Relaxed structures: CoGe2

In CoGe2, every Ge atom was replaced by Si or Pb. Each began in the structure of CoGe2, and the atoms and the lattice relaxed within its symmetry.

CoGe2 (C2/m), relaxed in HSE03:
{"group": "C2/m", "cell": {"a": 8.309, "b": 3.342, "c": 7.01, "beta": 119.81}, "sites": [["Co", "4i", 0.1515, 0, 0.1917], ["Ge", "4i", 0.0943, 0.5, 0.8896], ["Ge", "4i", 0.1649, 0, 0.562]]}

CoGe2 (C2/m), relaxed in HSE06:
{"group": "C2/m", "cell": {"a": 8.32, "b": 3.312, "c": 7.031, "beta": 119.86}, "sites": [["Co", "4i", 0.1517, 0, 0.1919], ["Ge", "4i", 0.0942, 0.5, 0.8895], ["Ge", "4i", 0.164, 0, 0.5609]]}

CoSi2 (C2/m), unstable to distortion according to a learned potential, relaxed in PBEsol:
{"group": "C2/m", "cell": {"a": 7.942, "b": 3.257, "c": 6.616, "beta": 120.19}, "sites": [["Co", "4i", 0.1531, 0, 0.1922], ["Si", "4i", 0.0984, 0.5, 0.8946], ["Si", "4i", 0.1626, 0, 0.5543]]}

CoSi2 (C2/m), unstable to distortion according to a learned potential, relaxed in HSE03:
{"group": "C2/m", "cell": {"a": 7.897, "b": 3.24, "c": 6.61, "beta": 119.73}, "sites": [["Co", "4i", 0.1531, 0, 0.1931], ["Si", "4i", 0.0993, 0.5, 0.8964], ["Si", "4i", 0.1637, 0, 0.5569]]}

CoSi2 (C2/m), unstable to distortion according to a learned potential, relaxed in HSE06:
{"group": "C2/m", "cell": {"a": 7.91, "b": 3.217, "c": 6.626, "beta": 119.78}, "sites": [["Co", "4i", 0.1531, 0, 0.1932], ["Si", "4i", 0.0992, 0.5, 0.8963], ["Si", "4i", 0.1629, 0, 0.5558]]}

CoPb2 (C2/m), spin-polarized, relaxed in r2SCAN (doubtful):
{"group": "C2/m", "cell": {"a": 10.073, "b": 4.122, "c": 7.832, "beta": 122.96}, "sites": [["Co", "4i", 0.1261, 0, 0.1553], ["Pb", "4i", 0.0904, 0.5, 0.8782], ["Pb", "4i", 0.1797, 0, 0.5809]]}

CoPb2 (C2/m), spin-polarized, relaxed in HSE03 (doubtful):
{"group": "C2/m", "cell": {"a": 10.671, "b": 4.265, "c": 7.74, "beta": 123.31}, "sites": [["Co", "4i", 0.1354, 0, 0.16], ["Pb", "4i", 0.0919, 0.5, 0.8725], ["Pb", "4i", 0.1734, 0, 0.577]]}

CoPb2 (C2/m), spin-polarized, relaxed in HSE06 (doubtful):
{"group": "C2/m", "cell": {"a": 10.38, "b": 4.328, "c": 7.716, "beta": 122.55}, "sites": [["Co", "4i", 0.1274, 0, 0.1677], ["Pb", "4i", 0.0876, 0.5, 0.8771], ["Pb", "4i", 0.1759, 0, 0.5754]]}

CoSi2 (C2/m), held on the lattice of CoGe2, relaxed in PBEsol:
{"group": "C2/m", "cell": {"a": 8.367, "b": 3.341, "c": 7.005, "beta": 120.39}, "sites": [["Co", "4i", 0.154, 0, 0.1934], ["Si", "4i", 0.1018, 0.5, 0.9054], ["Si", "4i", 0.1623, 0, 0.5519]]}

CoSi2 (C2/m), held on the lattice of CoGe2, relaxed in r2SCAN:
{"group": "C2/m", "cell": {"a": 8.317, "b": 3.396, "c": 7.015, "beta": 120.23}, "sites": [["Co", "4i", 0.1548, 0, 0.193], ["Si", "4i", 0.1065, 0.5, 0.9146], ["Si", "4i", 0.1651, 0, 0.5533]]}

CoSi2 (C2/m), held on the lattice of CoGe2, relaxed in HSE03:
{"group": "C2/m", "cell": {"a": 8.31, "b": 3.34, "c": 7.013, "beta": 119.82}, "sites": [["Co", "4i", 0.1546, 0, 0.1936], ["Si", "4i", 0.103, 0.5, 0.9081], ["Si", "4i", 0.1645, 0, 0.5563]]}

CoSi2 (C2/m), held on the lattice of CoGe2, relaxed in HSE06:
{"group": "C2/m", "cell": {"a": 8.316, "b": 3.315, "c": 7.027, "beta": 119.85}, "sites": [["Co", "4i", 0.1545, 0, 0.1938], ["Si", "4i", 0.1025, 0.5, 0.9074], ["Si", "4i", 0.1636, 0, 0.5554]]}
